Relaxed structures: Ac2PH2Br

In Ac2PH2Br, one Br atom in 4 was replaced by Se or Te. All runs used one cell of 24 atoms, in which the atoms and the lattice relaxed.

Ac2PH2Br (P-3m1), relaxed in r2SCAN (our DFT code):
{"group": "P-3m1", "cell": {"a": 4.298, "c": 8.458}, "sites": [["Ac", "2d", "1/3", "2/3", 0.7809], ["Br", "1b", 0, 0, 0.5], ["H", "2d", "1/3", "2/3", 0.257], ["P", "1a", 0, 0, 0]]}

Ac2PH2Br (P-3m1), relaxed in PBEsol (our DFT code):
{"group": "P-3m1", "cell": {"a": 4.246, "c": 8.225}, "sites": [["Ac", "2d", "1/3", "2/3", 0.7779], ["Br", "1b", 0, 0, 0.5], ["H", "2d", "1/3", "2/3", 0.2578], ["P", "1a", 0, 0, 0]]}

Ac2PH2Br (P-3m1), relaxed in r2SCAN+D3(BJ)-ATM+SOC (our DFT code):
{"group": "P-3m1", "cell": {"a": 4.278, "c": 8.401}, "sites": [["Ac", "2d", "1/3", "2/3", 0.2199], ["Br", "1b", 0, 0, 0.5], ["H", "2d", "1/3", "2/3", 0.742], ["P", "1a", 0, 0, 0]]}

Ac2PH2Br (P-3m1), relaxed in HSE06 (our DFT code):
{"group": "P-3m1", "cell": {"a": 4.284, "c": 8.427}, "sites": [["Ac", "2d", "1/3", "2/3", 0.7815], ["Br", "1b", 0, 0, 0.5], ["H", "2d", "1/3", "2/3", 0.2566], ["P", "1a", 0, 0, 0]]}

Se substituting for Br in Ac2PH2Br (P-3m1), 1 in 4, relaxed in r2SCAN (our DFT code):
{"group": "P-3m1", "cell": {"a": 8.615, "c": 8.297}, "sites": [["Ac", "2d", "1/3", "2/3", 0.2165], ["Ac", "6i", 0.1637, 0.3274, 0.7721], ["Br", "3f", 0, 0.5, 0.5], ["H", "2d", "1/3", "2/3", 0.7427], ["H", "6i", 0.1688, 0.3377, 0.2489], ["P", "1a", 0, 0, 0], ["P", "3e", 0, 0.5, 0], ["Se", "1b", 0, 0, 0.5]]}

Se substituting for Br in Ac2PH2Br (P-3m1), 1 in 4, relaxed in PBEsol (our DFT code):
{"group": "P-3m1", "cell": {"a": 8.511, "c": 8.076}, "sites": [["Ac", "2d", "1/3", "2/3", 0.7808], ["Ac", "6i", 0.164, 0.328, 0.2293], ["Br", "3f", 0, 0.5, 0.5], ["H", "2d", "1/3", "2/3", 0.2558], ["H", "6i", 0.1685, 0.337, 0.7525], ["P", "1a", 0, 0, 0], ["P", "3e", 0, 0.5, 0], ["Se", "1b", 0, 0, 0.5]]}

Se substituting for Br in Ac2PH2Br (P-3m1), 1 in 4, relaxed in r2SCAN+D3(BJ)-ATM+SOC (our DFT code):
{"group": "P-3m1", "cell": {"a": 8.559, "c": 8.273}, "sites": [["Ac", "2d", "1/3", "2/3", 0.217], ["Ac", "6i", 0.1638, 0.3277, 0.7714], ["Br", "3f", 0, 0.5, 0.5], ["H", "2d", "1/3", "2/3", 0.7411], ["H", "6i", 0.1689, 0.3378, 0.2506], ["P", "1a", 0, 0, 0], ["P", "3e", 0, 0.5, 0], ["Se", "1b", 0, 0, 0.5]]}

Se substituting for Br in Ac2PH2Br (P-3m1), 1 in 4, relaxed in HSE06 (VASP):
{"group": "P-3m1", "cell": {"a": 8.579, "c": 8.253}, "sites": [["Ac", "2d", "1/3", "2/3", 0.7843], ["Ac", "6i", 0.1637, 0.3275, 0.2275], ["Br", "3f", 0, 0.5, 0.5], ["H", "2d", "1/3", "2/3", 0.2565], ["H", "6i", 0.1688, 0.3377, 0.7507], ["P", "1a", 0, 0, 0], ["P", "3e", 0, 0.5, 0], ["Se", "1b", 0, 0, 0.5]]}

Te substituting for Br in Ac2PH2Br (P-3m1), 1 in 4, relaxed in r2SCAN (our DFT code):
{"group": "P-3m1", "cell": {"a": 8.641, "c": 8.447}, "sites": [["Ac", "2d", "1/3", "2/3", 0.2173], ["Ac", "6i", 0.1658, 0.3316, 0.7792], ["Br", "3f", 0, 0.5, 0.5], ["H", "2d", "1/3", "2/3", 0.7472], ["H", "6i", 0.1687, 0.3375, 0.2433], ["P", "1a", 0, 0, 0], ["P", "3e", 0, 0.5, 0], ["Te", "1b", 0, 0, 0.5]]}

Te substituting for Br in Ac2PH2Br (P-3m1), 1 in 4, relaxed in PBEsol (our DFT code):
{"group": "P-3m1", "cell": {"a": 8.532, "c": 8.226}, "sites": [["Ac", "2d", "1/3", "2/3", 0.7801], ["Ac", "6i", 0.1661, 0.3322, 0.2221], ["Br", "3f", 0, 0.5, 0.5], ["H", "2d", "1/3", "2/3", 0.2519], ["H", "6i", 0.1681, 0.3363, 0.7581], ["P", "1a", 0, 0, 0], ["P", "3e", 0, 0.5, 0], ["Te", "1b", 0, 0, 0.5]]}

Te substituting for Br in Ac2PH2Br (P-3m1), 1 in 4, relaxed in r2SCAN+D3(BJ)-ATM+SOC (our DFT code):
{"group": "P-3m1", "cell": {"a": 8.585, "c": 8.419}, "sites": [["Ac", "2d", "1/3", "2/3", 0.2178], ["Ac", "6i", 0.1659, 0.3318, 0.7785], ["Br", "3f", 0, 0.5, 0.5], ["H", "2d", "1/3", "2/3", 0.7455], ["H", "6i", 0.1687, 0.3374, 0.2453], ["P", "1a", 0, 0, 0], ["P", "3e", 0, 0.5, 0], ["Te", "1b", 0, 0, 0.5]]}

Te substituting for Br in Ac2PH2Br (P-3m1), 1 in 4, relaxed in HSE06 (VASP):
{"group": "P-3m1", "cell": {"a": 8.611, "c": 8.393}, "sites": [["Ac", "2d", "1/3", "2/3", 0.2165], ["Ac", "6i", 0.1659, 0.3318, 0.7795], ["Br", "3f", 0, 0.5, 0.5], ["H", "2d", "1/3", "2/3", 0.7484], ["H", "6i", 0.1686, 0.3371, 0.2439], ["P", "1a", 0, 0, 0], ["P", "3e", 0, 0.5, 0], ["Te", "1b", 0, 0, 0.5]]}
